Crystal record: CsLiH4N2 (Pm)

This crystal was built from CsKH4N2 (Pm) by replacing K by Li.

We optimised the atoms and lattice with plane-wave PBEsol in our DFT code, keeping the symmetry. We then ran the hybrid HSE06 (our DFT code) on the result. For comparison we relaxed it with the machine-learned potential PET-OMAD-S and r2SCAN (our DFT code).

Computing times, on virtual CPUs of a shared Intel Xeon server
Method | k-points | One run
PBEsol (our DFT code) | 5×7×4 | 57 s on 1 CPU
r2SCAN (our DFT code) | 5×7×4 | 33 s on 1 CPU
rMS-RPBEl (VASP) | 5×7×4 | not given
HSE06 (our DFT code) | 3×4×3 | 89 s on 1 CPU
HSE12 (VASP) | 3×4×3 | not given
RPA@r2SCAN (VASP) | n/a | not given
PET-OMAD-S | n/a | under 1 s on 1 CPU
One run is the wall time to compute the 8-atom cell from scratch, at fixed geometry with those k-points, plus any analysis of its bands, orbitals and charges, which differs between methods. The RPA's time for a cell covers about twenty starts of its program, on the primitive cell and several k-meshes, which count as one run.

An atom moved by 1.2 Å as the cell relaxed, so its bonds may not be those that it was built with. The cell's proportions changed by 42% as it relaxed. A machine-learned potential finds that this structure, once disturbed, distorts and gains at least 64 meV per atom.

{"space_group": "Pm (No. 6)", "abc_angstrom": [5.3, 3.624, 5.818], "angles": [90, 107.83, 90], "sites": [["H", "2c", 0.6473, 0.279, 0.1656], ["H", "2c", 0.4486, 0.2113, 0.4084], ["N", "1a", 0.4484, 0, 0.529], ["N", "1b", 0.5798, 0.5, 0.0524], ["Li", "1b", 0.4819, 0.5, 0.7093], ["Cs", "1a", 0.0559, 0, 0.9252]]}

Property | PBEsol | HSE06 | PET-OMAD-S | r2SCAN
Band gap (eV) | 2.35 | 3.67 | n/a | 2.74
Formation energy (eV/atom) | −0.407 | n/a | −0.428 | −0.411
Volume per atom (Å³) | 13.30 | n/a | 12.71 | 13.95
Harmonic-mean electron mass (m_e) | 0.440 | n/a | n/a | 0.477
Harmonic-mean hole mass (m_e) | 1.20 | n/a | n/a | n/a
Mean electronic permittivity | 2.96 | n/a | n/a | 2.65
Highest TO phonon at Γ (cm⁻¹) | 3418 | n/a | 3410 | 3509

In PBEsol the gap is direct; the valence edge is mainly N p. The cohesive energies that follow leave out zero-point motion and spin-orbit coupling. Auxiliary-field quantum Monte Carlo (AFQMC, in our DFT code with VASP) gives a cohesive energy of 3.10 ± 0.05 eV/atom at the PBEsol geometry, while PBEsol gives 3.22, r2SCAN gives 3.05, Hartree-Fock gives 1.85 and the RPA on Hartree-Fock's orbitals gives 2.81.

At 0 K, PBEsol finds it unstable, with imaginary vibration at the zone centre (down to 439i cm⁻¹). The RPA's numerical error is about 5 meV per atom in a crystal with a clear gap and 15 in one without, or at times three times that, so it doesn't resolve smaller differences. In RPA@r2SCAN (VASP), at the PBEsol geometry and so with some strain energy, this crystal's formation energy from the elements is −0.344 eV/atom.